Relaxed structures: Sr3TiFe2O9

One point defect at a time was put into Sr3TiFe2O9: O vacancy (next to 1 Fe and 1 Ti); Sr vacancy (site 1 of 2); Sr vacancy (site 2 of 2). The perfect cell has 45 atoms. Its lattice was held, and the atoms relaxed.

Sr3TiFe2O9 (P-3m1), spin-polarized, relaxed in r2SCAN:
{"group": "P-3m1", "cell": {"a": 5.454, "c": 6.676}, "sites": [["Fe", "2d", "1/3", "2/3", 0.1655], ["O", "3e", 0, 0.5, 0], ["O", "6i", 0.1679, 0.3357, 0.3311], ["Sr", "1a", 0, 0, 0], ["Sr", "2d", "1/3", "2/3", 0.6685], ["Ti", "1b", 0, 0, 0.5]]}

Sr3TiFe2O9 (P-3m1), spin-polarized, relaxed in PBEsol:
{"group": "P-3m1", "cell": {"a": 5.388, "c": 6.597}, "sites": [["Fe", "2d", "1/3", "2/3", 0.1627], ["O", "3e", 0, 0.5, 0], ["O", "6i", 0.1691, 0.3383, 0.3297], ["Sr", "1a", 0, 0, 0], ["Sr", "2d", "1/3", "2/3", 0.6691], ["Ti", "1b", 0, 0, 0.5]]}

A neutral O vacancy (next to 1 Fe and 1 Ti) in Sr3TiFe2O9 (P-3m1), 45-atom cell, spin-polarized, relaxed in r2SCAN:
44
Lattice="5.454 0 6.6756 -2.727 4.7233 6.6756 -2.727 -4.7233 6.6756" pbc="T T T"
Ti 0.019 0.003 3.323
O -1.39 -0.767 4.446
O 1.383 -0.706 4.434
O -0.06 1.695 4.402
O -1.374 2.493 6.491
O -1.379 -2.297 6.669
O 1.354 -2.332 6.666
Sr 0.004 0.01 6.657
O 2.727 -0.023 6.654
Sr 5.406 0.009 6.726
Fe -0.046 -3.114 7.721
Fe -2.758 1.546 7.811
Fe 2.768 1.575 7.823
Sr -2.692 -1.588 8.815
O 4.093 0.734 8.84
O -1.286 0.847 8.796
O -1.363 -3.949 8.864
O 0.013 -1.586 8.941
Sr 2.719 -1.537 8.885
O 1.392 0.769 8.924
O -2.702 3.116 8.911
Sr -0.042 3.124 8.873
Ti -0.009 0.004 9.97
O -1.519 -0.743 11.066
O -0.014 1.597 11.149
Sr -2.695 1.671 11.136
O 2.757 -3.248 11.175
Sr -0.019 -3.132 11.163
O 1.31 -0.819 11.166
Sr 2.676 1.492 11.159
O 1.514 3.854 11.235
Fe 2.711 -1.586 12.232
Fe -2.661 -1.594 12.28
Fe 0.016 3.153 12.267
O -2.832 -0.001 13.169
Sr 0.007 0.009 13.291
O -1.31 -2.327 13.413
O 1.365 -2.35 13.371
O 2.704 0.053 13.386
O 1.331 2.279 13.495
O -1.362 0.704 15.489
O 0.139 -1.642 15.757
O 1.48 0.637 15.818
Ti -0.124 0.042 16.593

A neutral O vacancy (next to 1 Fe and 1 Ti) in Sr3TiFe2O9 (P-3m1), 45-atom cell, spin-polarized, relaxed in PBEsol:
44
Lattice="5.3878 0 6.5973 -2.6939 4.666 6.5973 -2.6939 -4.666 6.5973" pbc="T T T"
Ti 0.005 0.007 3.292
O -1.364 -0.773 4.417
O 1.408 -0.716 4.405
O -0.061 1.669 4.382
O -1.394 2.432 6.468
O -1.371 -2.279 6.592
O 1.307 -2.322 6.589
Sr 0.011 0.012 6.586
O 2.69 0.018 6.611
Sr 5.336 0.017 6.653
Fe -0.05 -3.078 7.619
Fe -2.714 1.537 7.677
Fe 2.73 1.546 7.706
Sr -2.658 -1.569 8.709
O -1.283 0.814 8.684
O -1.329 -3.874 8.759
O 0.009 -1.597 8.778
Sr 2.69 -1.527 8.797
O 1.398 0.773 8.798
O 4.037 0.754 8.759
O -2.673 3.09 8.803
Sr -0.038 3.091 8.78
Ti -0.007 0.007 9.866
O -1.492 -0.741 10.948
O 2.764 -3.181 11.047
Sr -0.017 -3.097 11.035
O 1.312 -0.844 11.009
Sr 2.641 1.474 11.012
Sr -2.657 1.649 10.997
O -0.006 1.562 11.009
O 1.512 3.814 11.102
Fe 2.686 -1.565 12.125
Fe -2.635 -1.577 12.167
Fe 0.013 3.113 12.157
O -2.791 0.031 13.075
Sr 0.004 -0.006 13.149
O 1.336 -2.338 13.209
O 2.659 0.008 13.179
O -1.295 -2.303 13.279
O 1.285 2.28 13.295
O -1.357 0.723 15.326
O 0.118 -1.619 15.506
O 1.462 0.667 15.547
Ti -0.115 0.045 16.398

A neutral Sr vacancy (site 1 of 2) in Sr3TiFe2O9 (P-3m1), 45-atom cell, spin-polarized, relaxed in r2SCAN:
{"group": "R-3", "cell": {"a": 9.447, "c": 20.027}, "sites": [["Fe", "18f", 0.0008, 0.6643, 0.6121], ["O", "9e", 0, 0.5, 0], ["O", "18f", 0.0001, 0.1718, 0.1145], ["O", "18f", 0.0006, 0.1711, 0.7743], ["O", "18f", 0.001, 0.1694, 0.4434], ["O", "18f", 0.0065, 0.504, 0.3326], ["Sr", "6c", 0, 0, 0.3325], ["Sr", "18f", 0, 0.3311, 0.8914], ["Ti", "3b", 0, 0, 0.5], ["Ti", "6c", 0, 0, 0.1604]]}

A neutral Sr vacancy (site 1 of 2) in Sr3TiFe2O9 (P-3m1), 45-atom cell, spin-polarized, relaxed in PBEsol:
{"group": "R-3", "cell": {"a": 9.332, "c": 19.792}, "sites": [["Fe", "18f", 0.0011, 0.6706, 0.9456], ["O", "9e", 0, 0.5, 0], ["O", "18f", 0.0002, 0.8264, 0.8886], ["O", "18f", 0.0005, 0.8304, 0.2233], ["O", "18f", 0.0006, 0.1702, 0.443], ["O", "18f", 0.0083, 0.5041, 0.3334], ["Sr", "6c", 0, 0, 0.3324], ["Sr", "18f", 0.0001, 0.669, 0.1083], ["Ti", "3b", 0, 0, 0.5], ["Ti", "6c", 0, 0, 0.1631]]}

A neutral Sr vacancy (site 2 of 2) in Sr3TiFe2O9 (P-3m1), 45-atom cell, spin-polarized, relaxed in r2SCAN:
{"group": "R3", "cell": {"a": 9.447, "c": 20.027}, "sites": [["Fe", "3a", 0, 0, 0.0572], ["Fe", "3a", 0, 0, 0.3915], ["Fe", "3a", 0, 0, 0.7206], ["Fe", "9b", 0.003, 0.3398, 0.9456], ["O", "9b", 0.0031, 0.1673, 0.9978], ["O", "9b", 0.0046, 0.833, 0.7774], ["O", "9b", 0.0111, 0.5002, 0.8909], ["O", "9b", 0.1563, 0.4875, 0.3336], ["O", "9b", 0.1584, 0.1575, 0.1068], ["O", "9b", 0.163, 0.6705, 0.1081], ["O", "9b", 0.1656, 0.4972, 0.9996], ["O", "9b", 0.1661, 0.3364, 0.8901], ["O", "9b", 0.1674, 0.3407, 0.556], ["Sr", "3a", 0, 0, 0.2236], ["Sr", "3a", 0, 0, 0.8907], ["Sr", "9b", 0.0014, 0.3312, 0.1117], ["Sr", "9b", 0.0015, 0.6632, 0.333], ["Ti", "9b", 0.0051, 0.6562, 0.1694]]}

A neutral Sr vacancy (site 2 of 2) in Sr3TiFe2O9 (P-3m1), 45-atom cell, spin-polarized, relaxed in PBEsol:
{"group": "R3", "cell": {"a": 9.332, "c": 19.792}, "sites": [["Fe", "3a", 0, 0, 0.0551], ["Fe", "3a", 0, 0, 0.3863], ["Fe", "3a", 0, 0, 0.7221], ["Fe", "9b", 0.0025, 0.3347, 0.9447], ["O", "9b", 0.0001, 0.8326, 0.1072], ["O", "9b", 0.0011, 0.8375, 0.4428], ["O", "9b", 0.0015, 0.1672, 0.6667], ["O", "9b", 0.0068, 0.4998, 0.557], ["O", "9b", 0.1622, 0.4949, 0.0026], ["O", "9b", 0.1632, 0.1623, 0.7761], ["O", "9b", 0.1632, 0.3335, 0.5572], ["O", "9b", 0.1668, 0.0009, 0.9998], ["O", "9b", 0.1669, 0.3399, 0.2236], ["Sr", "3a", 0, 0, 0.5562], ["Sr", "3a", 0, 0, 0.8899], ["Sr", "9b", 0.0009, 0.3335, 0.7778], ["Sr", "9b", 0.0012, 0.6718, 0.3326], ["Ti", "9b", 0.0017, 0.6764, 0.1678]]}
